Relaxed structures: Na2WO4

In Na2WO4, every Na atom was replaced by Li, Cu or Ag. Each began in the structure of Na2WO4, and the atoms and the lattice relaxed within its symmetry.

Li2WO4 (Fd-3m), relaxed in PBEsol (VASP):
{"group": "Fd-3m", "origin": 2, "cell": {"a": 8.437}, "sites": [["Li", "16d", 0, 0, 0.5], ["O", "32e", 0.0021, 0.0021, 0.2479], ["W", "8a", 0.125, 0.125, 0.125]]}

Ag2WO4 (Fd-3m), held on the lattice of Na2WO4, relaxed in PBEsol (VASP):
{"group": "Fd-3m", "origin": 2, "cell": {"a": 9.122}, "sites": [["Ag", "16d", 0, 0, 0.5], ["O", "32e", 0.0114, 0.0114, 0.2386], ["W", "8a", 0.125, 0.125, 0.125]]}
